Monoclinic AgMgBi from first principles

AgMgBi was modelled from AgZnBi (C2/m) by replacing Zn by Mg.

We optimised the atoms and lattice with plane-wave r2SCAN in our DFT code, keeping the symmetry. We then ran AM05 (VASP) on the result. For comparison we relaxed it with PBEsol (our DFT code) and the machine-learned potential MACE-MPA-0.

Computing times, on virtual CPUs of a shared AMD EPYC server
Method | k-points | One run
r2SCAN (our DFT code) | 9×9×5 | 87 s on 1 CPU
PBEsol (our DFT code) | 9×9×5 | 55 s on 1 CPU
AM05 (VASP) | 9×9×5 | not given
r2SCAN+SOC (our DFT code) | 9×9×5 | 2.1 min on 2 CPUs
HSE06 (VASP) | 8×8×4 | not given
MACE-MPA-0 | n/a | under 1 s on 1 CPU
One run is the wall time to compute the 6-atom cell from scratch, at fixed geometry with those k-points, plus any analysis of its bands, orbitals and charges, which differs between methods. HSE06 (VASP) takes its exact exchange from every second k-point along each axis.

The density of states is a broadened average over interpolated bands, and can be 20% or more from the value at the Fermi level itself.

The crystal is monoclinic, C2/m (No. 12), with a = 8.800 Å, b = 4.938 Å, c = 7.767 Å, β = 117.3°. Its sites are Mg 4i (0.467, 0, 0.241); Ag 4i (0.199, 0, 0.391); Bi 4i (0.781, 0, 0.203).

At 0 K, r2SCAN finds no imaginary vibration at the zone centre, though MACE-MPA-0 finds it unstable against strain.

Property | Method and value
Formation energy (eV/atom) | r2SCAN gives −0.075, PBEsol gives −0.078, MACE-MPA-0 gives −0.074
Volume per atom (Å³) | r2SCAN gives 24.98, PBEsol gives 23.79, MACE-MPA-0 gives 25.25
Bulk modulus (GPa) | PBEsol gives 49
Density of states at E_F (states/eV per atom) | r2SCAN gives 0.08, PBEsol gives 0.18, AM05 gives 0.14
Shear modulus (GPa) | PBEsol gives 16
Debye temperature from elasticity (K) | PBEsol gives 163
Highest phonon at Γ (cm⁻¹) | r2SCAN gives 235, PBEsol gives 241, MACE-MPA-0 gives 199

It has no band gap in r2SCAN. It has none in HSE06 either. The hybrid HSE06 in our DFT code has no result, as it relaxes the crystal to another structure.